Monoclinic Li4Mn5Fe3O16 from first principles

The starting structure is Materials Project mp-772124.

VASP relaxed the atoms and the lattice in PBE+U, with PBE PAW potentials (Li_sv, O, Mn_pv, Fe_pv), a 520 eV cutoff, Gaussian smearing of 0.05 eV, U = 3.9 eV on Mn d, U = 5.3 eV on Fe d and 5×5×3 k-points along the computed cell's own vectors. r2SCAN was run once at that geometry, with no U, from the same starting spins. The spins are collinear and spin–orbit coupling is left out, so no moment has an orbital part. An atom's moment is the part within a sphere round it, so the atoms' moments needn't add up to the cell's. In a test, such moments on V to Ni lay typically 0.2 to 0.4 μB from measured ordered moments. In a test, a search of spin orders like the one below ended with antiparallel spins for three in four known antiferromagnets, and with parallel ones for seven in eight ferromagnets.

Computing times, on virtual CPUs of a shared Intel Xeon server
Method | k-points | Work | Runs | Total CPU time
PBE+U (VASP) | 5×5×3 | 1 cell of 28 atoms, relaxed | 8 | 6.9 h
r2SCAN (VASP) | 5×5×3 | 1 cell of 28 atoms, fixed geometry | 1 | 2 h
A total includes any relaxation, mostly from another method's geometry, and further runs for band edges, spin states, other properties or references, whose cells and meshes can differ.

The PBE+U formation energy is against the pure elements, each relaxed by the same method but with no U on Mn or Fe. It includes the fitted corrections of Wang et al. (2021) that the Materials Project uses: −0.687 eV for each O, −1.668 eV for each Mn and −2.256 eV for each Fe. In a test on known compounds, such values lay typically 0.05 eV per atom from measured enthalpies, and over 0.18 in one case of ten. It doesn't show whether the crystal is stable against other compounds.

The crystal is monoclinic (Cm). Its 28-atom cell in extended XYZ format, in Å:
28
Lattice="5.1349 -2.9192 -0.046 5.1349 2.9192 -0.046 -0.2981 0 9.5128" pbc="T T T"
Li 6.886 0 0.888
Li 10.242 0 -0.064
Li -0.105 0 4.835
Li 3.24 0 5.742
O 5.889 1.481 3.731
O 5.025 0 6.261
O 6.627 0 8.476
O 9.9 0 6.519
O 10.205 0 1.701
O 5.889 -1.481 3.731
O 7.384 1.272 6.204
O 7.384 -1.272 6.204
O 1.417 0 8.634
O 8.595 0 3.612
O 2.708 1.299 1.464
O 2.708 -1.299 1.464
O 3.462 0 3.677
O 3.927 1.474 8.565
O 4.914 0 1.463
O 3.927 -1.474 8.565
Mn 6.65 0 4.856
Mn 8.213 0 7.42
Mn 3.379 0 0.107
Mn 4.247 1.444 2.655
Mn 4.247 -1.444 2.655
Fe 5.688 1.416 7.443
Fe 5.688 -1.416 7.443
Fe 1.706 0 2.718

Spin moments in μB, in the same order of atoms:
PBE+U: 0.00 0.00 0.00 0.00 0.03 0.30 0.16 0.12 0.01 0.03 −0.03 −0.03 0.08 −0.10 −0.02 −0.02 0.03 −0.01 −0.12 −0.01 3.91 3.20 3.43 3.27 3.27 4.28 4.28 4.30
r2SCAN: 0.00 0.00 0.00 0.00 0.10 0.39 0.25 0.20 0.09 0.10 0.06 0.06 0.16 −0.02 0.07 0.07 0.12 0.08 −0.01 0.08 3.74 2.96 3.19 3.05 3.05 4.10 4.10 4.13

Property | Method and value
Net spin moment of the 28-atom cell | PBE+U gives 31.00 μB, r2SCAN gives 31.00 μB
Formation energy | PBE+U gives −1.945 eV/atom
Volume | PBE+U gives 10.18 Å³ per atom

In PBE+U the state given has parallel spins, and a gap at the computed k-points. Its spins started with sizes of 5 μB on Mn and 5 μB on Fe. The crystal was first relaxed from a start with parallel spins, and two other patterns of signs were then tried at that geometry. The first state is the one given. The nearest other had antiparallel spins that don't cancel, with a net moment of 1.00 μB for this cell, and lay 2 meV per atom of Fe or Mn above it. So small a difference leaves the true order open. The relaxation kept the symmetry of the atoms and their starting spins. Any distortions of under 0.02 Å were then averaged out.